Relaxed structures: In2Ga2Se3Te

In strained In2Ga2Se3Te, one Se atom in 12 (site 1 of 3) was replaced by P or Br. All runs used one cell of 32 atoms, in which the atoms and the lattice normal to the strained plane relaxed.

In2Ga2Se3Te (P1), under +1% of biaxial strain in the (100) plane (on the ordered crystal's own axes), relaxed in PBE+D3(BJ):
32
Lattice="-2.0158 -5.8031 8.1046 -6.0425 -1.1918 -8.1013 8.0583 -6.9949 0.0009" pbc="T T T"
Te -2.012 -5.727 -6.897
Se -4.028 -2.497 -6.913
Se -2.015 -8.318 -3.984
Se 2.014 -8.318 -3.985
Se -4.029 -4.536 -3.731
Se 0 -4.536 -3.732
In -4.03 -7.051 -2.773
In -0.001 -7.051 -2.774
In 4.029 -7.051 -2.774
Ga 2.015 -10.438 -2.63
Ga -2.014 -3.443 -2.632
Ga -2.013 -10.396 -0.141
Ga 2.016 -10.396 -0.142
Ga -2.013 -3.401 -0.144
Ga 2.016 -3.401 -0.144
In -4.03 -7.083 -0.023
In 0 -7.083 -0.023
In 4.029 -7.083 -0.024
In 0 -0.088 -0.025
Te 0.001 -11.531 1.207
Se -2.015 -8.3 1.191
Se 2.014 -8.3 1.191
Se 6.043 -8.3 1.19
Te -4.028 -4.536 1.206
Te 0.001 -4.536 1.205
Se -4.031 -7.126 4.118
Se -0.002 -7.126 4.118
Se 2.014 -10.339 4.372
Se 6.043 -10.339 4.371
In -2.016 -5.859 5.329
Ga -0.001 -9.246 5.472
Ga 4.029 -9.246 5.472

P substituting for Se (site 1 of 3) in In2Ga2Se3Te (P1), under +1% of biaxial strain in the (100) plane (on the ordered crystal's own axes), 1 in 12, relaxed in PBE+D3(BJ):
32
Lattice="-2.0273 -5.847 8.004 -6.031 -1.148 -7.9511 8.0583 -6.995 0.0273" pbc="T T T"
Se -4.021 -2.426 -6.752
Te -1.98 -5.66 -6.712
Se -2.013 -8.31 -3.872
Se 2.014 -8.31 -3.872
Se -0.001 -4.526 -3.658
Se -4.035 -4.53 -3.643
In -4.022 -7.037 -2.689
In 0.001 -7.034 -2.7
In 4.029 -7.041 -2.697
Ga 1.886 -10.515 -2.632
Ga -2.019 -3.439 -2.564
Ga -2.004 -10.403 -0.117
Ga 2.007 -10.407 -0.114
Ga -2.012 -3.4 -0.074
Ga 2.014 -3.402 -0.078
In -0.001 -0.089 -0.063
In -4.018 -7.064 0.062
In 0.005 -7.058 0.052
In 4.036 -7.073 0.052
Se -2.002 -8.305 1.236
Se 2.018 -8.305 1.231
Se 6.065 -8.284 1.249
Te 0.001 -11.532 1.263
Te -4.033 -4.507 1.268
Te -0.003 -4.514 1.288
Se -4.035 -7.168 4.109
Se -0.017 -7.168 4.107
Se 2.001 -10.382 4.349
P 6.026 -10.379 4.255
In -2.027 -5.746 5.171
Ga 4.142 -9.366 5.322
Ga -0.012 -9.288 5.438

Br substituting for Se (site 1 of 3) in In2Ga2Se3Te (P1), under +1% of biaxial strain in the (100) plane (on the ordered crystal's own axes), 1 in 12, relaxed in PBE+D3(BJ):
32
Lattice="-2.0196 -5.7968 8.1369 -6.0387 -1.1981 -8.1352 8.0583 -6.9949 -0.0083" pbc="T T T"
Te -2.035 -5.765 -6.919
Se -4.019 -2.513 -6.947
Se -2.033 -8.305 -4.041
Se 2.045 -8.296 -4.044
Se -3.993 -4.521 -3.786
Se 0.005 -4.553 -3.745
In 0.007 -7.07 -2.808
In -4.043 -7.033 -2.809
In 4.069 -7.035 -2.814
Ga -1.998 -3.45 -2.656
Ga 2.299 -10.268 -2.578
Ga -2.027 -3.398 -0.164
Ga 2.015 -3.404 -0.163
Ga -2.077 -10.368 -0.112
Ga 2.065 -10.371 -0.11
In -4.033 -7.099 -0.051
In -0.006 -7.101 -0.053
In 4.035 -7.107 -0.055
In -0.01 -0.131 -0.028
Te -0.008 -11.534 1.114
Se -2.019 -8.282 1.21
Se 2.014 -8.279 1.203
Se 6.033 -8.317 1.203
Te -4.011 -4.564 1.226
Te -0.009 -4.548 1.176
Se -4.063 -7.163 4.076
Se 0.033 -7.163 4.085
Se 1.969 -10.32 4.346
Br 6.041 -10.317 4.627
In -2.015 -6.073 5.348
Ga -0.013 -9.251 5.486
Ga 3.768 -9.087 5.549
